Crystal record: FeCoNi3Pt3 (C2/m)

FeCoNi3Pt3 was modelled from FePt3 (Pm-3m) by making a 1 + 1 superlattice of Fe and Co (111) planes, then replacing 50% of the Pt by Ni in an ordered pattern.

Method
r2SCAN: meta-GGA DFT, gave the structure
HSE06: hybrid DFT, relaxed for itself
PBEsol: plane-wave DFT, relaxed for itself

Computing times, on virtual CPUs of a shared AMD EPYC server
Method | k-points | One run
r2SCAN | 9×9×9 | 2.9 min on 2 CPUs
PBEsol | 9×9×9 | 82 s on 2 CPUs
r2SCAN+rVV10 | 9×9×9 | 2.1 min on 2 CPUs
HSE06 | 7×7×7 | 2.5 min on 12 CPUs
HISS | 7×7×7 | 2 min on 12 CPUs
PBEsol+DMFT (w2dynamics) | 8×8×8 | not given
One run is the wall time to compute the 8-atom cell from scratch, at fixed geometry with those k-points, plus any analysis of its bands, orbitals and charges, which differs between methods. DMFT's k-points and times are for primitive cells, which can have fewer atoms, and one run covers its bands and all the iterations of its loop.

r2SCAN tends to overstate a metal's moments. HSE06 tends to make a metal's bands too wide and its moments too large, so a GGA is often nearer to measurement. Bulk FeCoNi3Pt3 was computed with parallel spins. At its relaxed geometry under PBEsol, the lower of two antiparallel starts ends about 25 meV per magnetic atom higher, and no other order was tried.

Structure
The crystal is monoclinic (C2/m). Its primitive cell in extended XYZ format, in Å:
8
Lattice="5.2123 0.0872 0.1135 -2.5306 4.5526 -0.1198 2.6736 -1.5479 4.3789" pbc="T T T"
Co 0 0 0
Fe 2.678 1.546 2.186
Ni 1.341 2.32 -0.003
Ni 1.337 -0.774 2.189
Ni 3.943 -0.73 2.246
Pt 2.606 0.044 0.057
Pt 0.071 1.502 2.13
Pt -1.265 2.276 -0.06

Properties
Property | Method and value
Formation energy (eV/atom) | r2SCAN gives −0.180, HSE06 gives −0.447, PBEsol gives −0.097
Spin moment per atom (μB) | r2SCAN gives 1.16, HSE06 gives 1.21, PBEsol gives 1.00
Volume per atom (Å³) | r2SCAN gives 12.87, HSE06 gives 13.40, PBEsol gives 12.49
Bulk modulus (GPa) | r2SCAN gives 223, HSE06 gives 182, PBEsol gives 242

It has no band gap in r2SCAN. It has none in HSE06 or HISS either. Dynamical mean-field theory (PBEsol+DMFT in w2dynamics; U = 7.3 eV and J = 0.88 eV on Co d; U = 6.6 eV and J = 0.82 eV on Fe d; U = 8.5 eV and J = 0.93 eV on Ni d) describes the paramagnet at 600 K. Such results depend on U and J. The paramagnet is a metal whose carriers scatter off the localised d electrons of Fe, so no mass enhancement is given. It has unscreened d moments of up to 2.9 μB.

Stability
At 0 K, PBEsol finds no imaginary vibration at the zone centre.